Relaxed structures: YCd2

Biaxial strain was applied to YCd2 in the (11-20) plane. Positive strain is tensile. The atoms and the rest of the lattice relaxed, so that the only stress is the imposed one.

YCd2 (P6/mmm), relaxed in PBE (GPAW):
{"group": "P6/mmm", "cell": {"a": 4.931, "c": 3.499}, "sites": [["Cd", "2d", "1/3", "2/3", 0.5], ["Y", "1a", 0, 0, 0]]}

YCd2 (P6/mmm), +1.5% biaxial strain in the (11-20) plane, relaxed in PBE (GPAW):
{"group": "Cmmm", "cell": {"a": 4.89, "b": 8.668, "c": 3.551}, "sites": [["Cd", "4j", 0, 0.334, 0.5], ["Y", "2a", 0, 0, 0]]}

YCd2 (P6/mmm), +3% biaxial strain in the (11-20) plane, relaxed in PBE (GPAW):
{"group": "Cmmm", "cell": {"a": 4.849, "b": 8.797, "c": 3.604}, "sites": [["Cd", "4j", 0, 0.3347, 0.5], ["Y", "2a", 0, 0, 0]]}

YCd2 (P6/mmm), +4.5% biaxial strain in the (11-20) plane, relaxed in PBE (GPAW):
{"group": "Cmmm", "cell": {"a": 4.803, "b": 8.925, "c": 3.656}, "sites": [["Cd", "4j", 0, 0.3356, 0.5], ["Y", "2a", 0, 0, 0]]}

YCd2 (P6/mmm), +4.5% biaxial strain in the (11-20) plane, other dimensions held, relaxed in PBE (GPAW):
{"group": "Cmmm", "cell": {"a": 4.931, "b": 8.925, "c": 3.656}, "sites": [["Cd", "4j", 0, 0.3346, 0.5], ["Y", "2a", 0, 0, 0]]}
